Relaxed structures: Cr3O

A uniaxial stress strained Cr3O along [0001]. Positive strain is tensile. The atoms and the rest of the lattice relaxed, so that the only stress is the imposed one.

Cr3O (P-31c), -1.2% uniaxial strain along [0001], relaxed in PBEsol (Quantum ESPRESSO) (doubtful):
{"group": "P-31c", "cell": {"a": 4.565, "c": 8.797}, "sites": [["Cr", "12i", 0.0258, 0.3641, 0.1147], ["O", "2a", 0, 0, 0.25], ["O", "2d", "1/3", "2/3", 0.75]]}

Cr3O (P-31c), +1.2% uniaxial strain along [0001], relaxed in PBEsol (Quantum ESPRESSO) (doubtful):
{"group": "P-31c", "cell": {"a": 4.52, "c": 9.011}, "sites": [["Cr", "12i", 0.0249, 0.3622, 0.1139], ["O", "2a", 0, 0, 0.25], ["O", "2d", "1/3", "2/3", 0.75]]}

Cr3O (P-31c), +2.4% uniaxial strain along [0001], relaxed in PBEsol (Quantum ESPRESSO) (doubtful):
{"group": "P-31c", "cell": {"a": 4.495, "c": 9.118}, "sites": [["Cr", "12i", 0.0238, 0.3603, 0.1136], ["O", "2a", 0, 0, 0.25], ["O", "2d", "1/3", "2/3", 0.75]]}

Cr3O (P-31c), +2.4% uniaxial strain along [0001], other dimensions held, relaxed in PBEsol (Quantum ESPRESSO) (doubtful):
{"group": "P-31c", "cell": {"a": 4.543, "c": 9.118}, "sites": [["Cr", "12i", 0.0247, 0.3621, 0.114], ["O", "2a", 0, 0, 0.25], ["O", "2d", "1/3", "2/3", 0.75]]}
